Computed properties of NbNiSi (F-43m)

This crystal was built from MoNiSi (F-43m; itself made from NiSi2 by substitution) by replacing Mo by Nb.

We optimised the atoms and lattice with plane-wave LDA in VASP, keeping the symmetry. For comparison we relaxed it with the machine-learned potential PET-OMat-S and PBE (GPAW).

Computing times, on virtual CPUs of a shared server
Method | k-points | One run
LDA (VASP) | 12×12×12 | not given
PBE (GPAW) | 12×12×12 | 62 s on 2 CPUs
PET-OMat-S | n/a | under 1 s on 1 CPU
One run is the wall time to compute the 3-atom cell from scratch, at fixed geometry with those k-points, plus any analysis of its bands, orbitals and charges, which differs between methods.

The density of states is a broadened average over interpolated bands, and can be 20% or more from the value at the Fermi level itself. The properties listed below are for a state with no moment on Ni. The Fermi velocity is from interpolated bands, which at times puts it 10 to 20% too low.

The crystal is cubic (F-43m). Its primitive cell in extended XYZ format, in Å:
3
Lattice="0 2.7897 2.7897 2.7897 0 2.7897 2.7897 2.7897 0" pbc="T T T"
Si 1.395 1.395 1.395
Ni 0 0 0
Nb 4.185 4.185 4.185

Formation energy (eV/atom): LDA gives −0.443, PET-OMat-S gives −0.384
Volume per atom (Å³): LDA gives 14.47, PET-OMat-S gives 15.22, PBE gives 15.19
Bulk modulus (GPa): PET-OMat-S gives 181
Density of states at E_F (states/eV per atom): LDA gives 0.90, PBE gives 0.95
Mean Fermi velocity (10⁵ m/s): LDA gives 3.2, PBE gives 3.1

It has no band gap in LDA, and the states at the Fermi level are mainly Nb d and Ni d.

At 0 K, PET-OMat-S finds no imaginary vibration in a supercell of 24 atoms.